Relaxed structures: GeO2

A uniaxial stress strained GeO2 along [110]. Positive strain is tensile. The atoms and the rest of the lattice relaxed, so that the only stress is the imposed one.

GeO2 (P42/mnm), -0.75% uniaxial strain along [110], relaxed in PBE (VASP):
{"group": "Cmmm", "cell": {"a": 6.297, "b": 6.336, "c": 2.916}, "sites": [["Ge", "2a", 0, 0, 0], ["Ge", "2c", 0, 0.5, 0.5], ["O", "4g", 0.1934, 0.5, 0], ["O", "4j", 0, 0.1933, 0.5]]}

GeO2 (P42/mnm), +0.75% uniaxial strain along [110], relaxed in PBE (VASP):
{"group": "Cmmm", "cell": {"a": 6.353, "b": 6.392, "c": 2.9}, "sites": [["Ge", "2a", 0, 0, 0], ["Ge", "2c", 0, 0.5, 0.5], ["O", "4h", 0.1926, 0, 0.5], ["O", "4i", 0, 0.3075, 0]]}

GeO2 (P42/mnm), +1.5% uniaxial strain along [110], relaxed in PBE (VASP):
{"group": "Cmmm", "cell": {"a": 6.362, "b": 6.44, "c": 2.893}, "sites": [["Ge", "2a", 0, 0, 0], ["Ge", "2c", 0, 0.5, 0.5], ["O", "4h", 0.1923, 0, 0.5], ["O", "4i", 0, 0.308, 0]]}

GeO2 (P42/mnm), +1.5% uniaxial strain along [110], other dimensions held, relaxed in PBE (VASP):
{"group": "Cmmm", "cell": {"a": 6.344, "b": 6.44, "c": 2.908}, "sites": [["Ge", "2a", 0, 0, 0], ["Ge", "2c", 0, 0.5, 0.5], ["O", "4h", 0.1923, 0, 0.5], ["O", "4i", 0, 0.3079, 0]]}
